NbRuCoTi (F-43m)

This crystal was built from NbRuCoAl (F-43m) by replacing Al by Ti.

Method
We optimised the atoms and lattice with plane-wave r2SCAN in VASP, keeping the symmetry. We then ran the hybrid HSE06 (VASP) on the result. For comparison we relaxed it with PBEsol (VASP).

Computing times, on virtual CPUs of a shared Intel Xeon server
Method | k-points | One run
r2SCAN (VASP) | 10×10×10 | not given
PBEsol (VASP) | 10×10×10 | not given
MS-PBEl (VASP) | 10×10×10 | not given
LAK (VASP) | 10×10×10 | not given
HSE06 (VASP) | 8×8×8 | not given
RPA@PBEsol (VASP) | n/a | not given
PBEsol+DMFT (w2dynamics) | 16×16×16 | 12 min on 16 CPUs
One run is the wall time to compute the 4-atom cell from scratch, at fixed geometry with those k-points, plus any analysis of its bands, orbitals and charges, which differs between methods. HSE06 (VASP) takes its exact exchange from every second k-point along each axis. The RPA's time for a cell covers about twenty starts of its program, on the primitive cell and several k-meshes, which count as one run. DMFT's k-points and times are for primitive cells, which can have fewer atoms, and one run covers its bands and all the iterations of its loop.

r2SCAN tends to overstate a metal's moments. HSE06 tends to make a metal's bands too wide and its moments too large, so a GGA is often nearer to measurement. Bulk NbRuCoTi was computed with parallel spins. At its relaxed geometry under PBEsol, the lower of two antiparallel starts ends about 15 meV per magnetic atom lower, so the moment, gap and stability given are not the ground state's. That test may not hold for r2SCAN, which finds much larger moments.

Structure
data_NbRuCoTi
_symmetry_space_group_name_H-M 'F-43m'
_symmetry_Int_Tables_number 216
_cell_length_a 6.17
_cell_length_b 6.17
_cell_length_c 6.17
_cell_angle_alpha 90
_cell_angle_beta 90
_cell_angle_gamma 90
loop_
_atom_site_label
_atom_site_fract_x
_atom_site_fract_y
_atom_site_fract_z
Ti1 0 0 0.5
Co1 0.25 0.25 0.25
Nb1 0 0 0
Ru1 0.25 0.25 0.75

Stability
At 0 K, PBEsol finds no imaginary vibration at the zone centre. The RPA's numerical error is about 5 meV per atom in a crystal with a clear gap and 15 in one without (40 in a magnetic metal), or at times three times that, so it doesn't resolve smaller differences. Its formation energies count from magnetic elements whose own energies can be 0.1 to 0.2 eV per atom off. In RPA@PBEsol (VASP), at the r2SCAN geometry and so with some strain energy, this crystal's formation energy from the elements is −0.304 eV/atom.

Properties
Property | Method and value
Formation energy (eV/atom) | r2SCAN gives −0.406, PBEsol gives −0.325
Spin moment per atom (μB) | r2SCAN gives 0.44, HSE06 gives 0.47, PBEsol gives 0.37
Volume per atom (Å³) | r2SCAN gives 14.68, PBEsol gives 14.20
Bulk modulus (GPa) | r2SCAN gives 208, PBEsol gives 218

It has no band gap in r2SCAN. It has none in HSE06 either. Dynamical mean-field theory (PBEsol+DMFT in w2dynamics; U = 7.3 eV and J = 0.88 eV on Co d; U = 3 eV and J = 0.48 eV on Nb d; U = 4.7 eV and J = 0.62 eV on Ru d; U = 3.7 eV and J = 0.57 eV on Ti d) describes the paramagnet at 600 K. Such results depend on U and J. The paramagnet is a metal whose quasiparticles are damped, so its mass enhancement is rough. It has a mass enhancement of 2.3 and unscreened d moments of up to 0.9 μB.